Relaxed structures: SmBi2O4Br

In SmBi2O4Br, every Bi atom was replaced by As, Sb or La. Each began in the structure of SmBi2O4Br, and the atoms and the lattice relaxed within its symmetry.

SmBi2O4Br (P4/mmm), spin-polarized, relaxed in HSE06:
{"group": "P4/mmm", "cell": {"a": 3.899, "c": 9.346}, "sites": [["Bi", "2h", 0.5, 0.5, 0.2692], ["Br", "1b", 0, 0, 0.5], ["O", "4i", 0, 0.5, 0.1537], ["Sm", "1a", 0, 0, 0]]}

SmAs2O4Br (P4/mmm), spin-polarized, unstable to distortion according to a learned potential, relaxed in r2SCAN:
{"group": "P4/mmm", "cell": {"a": 3.677, "c": 8.856}, "sites": [["As", "2h", 0.5, 0.5, 0.2693], ["Br", "1b", 0, 0, 0.5], ["O", "4i", 0, 0.5, 0.1692], ["Sm", "1a", 0, 0, 0]]}

SmAs2O4Br (P4/mmm), spin-polarized, unstable to distortion according to a learned potential, relaxed in HSE06:
{"group": "P4/mmm", "cell": {"a": 3.653, "c": 8.861}, "sites": [["As", "2h", 0.5, 0.5, 0.2696], ["Br", "1b", 0, 0, 0.5], ["O", "4i", 0, 0.5, 0.1691], ["Sm", "1a", 0, 0, 0]]}

SmSb2O4Br (P4/mmm), spin-polarized, relaxed in r2SCAN:
{"group": "P4/mmm", "cell": {"a": 3.824, "c": 9.15}, "sites": [["Br", "1b", 0, 0, 0.5], ["O", "4i", 0, 0.5, 0.1597], ["Sb", "2h", 0.5, 0.5, 0.2708], ["Sm", "1a", 0, 0, 0]]}

SmSb2O4Br (P4/mmm), spin-polarized, relaxed in HSE06:
{"group": "P4/mmm", "cell": {"a": 3.806, "c": 9.155}, "sites": [["Br", "1b", 0, 0, 0.5], ["O", "4i", 0, 0.5, 0.1596], ["Sb", "2h", 0.5, 0.5, 0.2712], ["Sm", "1a", 0, 0, 0]]}

SmLa2O4Br (P4/mmm), spin-polarized, relaxed in r2SCAN:
{"group": "P4/mmm", "cell": {"a": 4.049, "c": 9.426}, "sites": [["Br", "1b", 0, 0, 0.5], ["La", "2h", 0.5, 0.5, 0.2611], ["O", "4i", 0, 0.5, 0.1496], ["Sm", "1a", 0, 0, 0]]}

SmLa2O4Br (P4/mmm), spin-polarized, relaxed in HSE06:
{"group": "P4/mmm", "cell": {"a": 4.043, "c": 9.505}, "sites": [["Br", "1b", 0, 0, 0.5], ["La", "2h", 0.5, 0.5, 0.2578], ["O", "4i", 0, 0.5, 0.1485], ["Sm", "1a", 0, 0, 0]]}
